Relaxed structures: TaWMo3P5

One point defect at a time was put into TaWMo3P5: Mo-on-P antisite (site 4 of 5); Mo vacancy (site 1 of 3). The perfect cell has 30 atoms. Its lattice was held, and the atoms relaxed.

A neutral Mo-on-P antisite (site 4 of 5) in TaWMo3P5 (P3m1), 30-atom cell, relaxed in LDA (GPAW):
{"group": "P31m", "cell": {"a": 5.552, "c": 15.946}, "sites": [["Mo", "1a", 0, 0, 0.3388], ["Mo", "3c", 0, 0.6032, 0.4038], ["Mo", "3c", 0, 0.6667, 0.9943], ["Mo", "3c", 0, 0.6702, 0.6014], ["P", "1a", 0, 0, 0.0922], ["P", "1a", 0, 0, 0.4941], ["P", "1a", 0, 0, 0.6999], ["P", "1a", 0, 0, 0.896], ["P", "2b", "1/3", "2/3", 0.093], ["P", "2b", "1/3", "2/3", 0.2987], ["P", "2b", "1/3", "2/3", 0.5085], ["P", "2b", "1/3", "2/3", 0.7001], ["P", "2b", "1/3", "2/3", 0.8964], ["Ta", "3c", 0, 0.6727, 0.1976], ["W", "3c", 0, 0.6664, 0.7982]]}

A neutral Mo vacancy (site 1 of 3) in TaWMo3P5 (P3m1), 30-atom cell, relaxed in LDA (GPAW):
{"group": "P31m", "cell": {"a": 5.552, "c": 15.946}, "sites": [["Mo", "1a", 0, 0, 0.4034], ["Mo", "1a", 0, 0, 0.6018], ["Mo", "2b", "1/3", "2/3", 0.4035], ["Mo", "2b", "1/3", "2/3", 0.6006], ["Mo", "2b", "1/3", "2/3", 0.996], ["P", "3c", 0, 0.319, 0.093], ["P", "3c", 0, 0.3193, 0.9004], ["P", "3c", 0, 0.3331, 0.5028], ["P", "3c", 0, 0.3347, 0.3048], ["P", "3c", 0, 0.3366, 0.701], ["Ta", "1a", 0, 0, 0.1984], ["Ta", "2b", "1/3", "2/3", 0.1966], ["W", "1a", 0, 0, 0.8001], ["W", "2b", "1/3", "2/3", 0.8003]]}
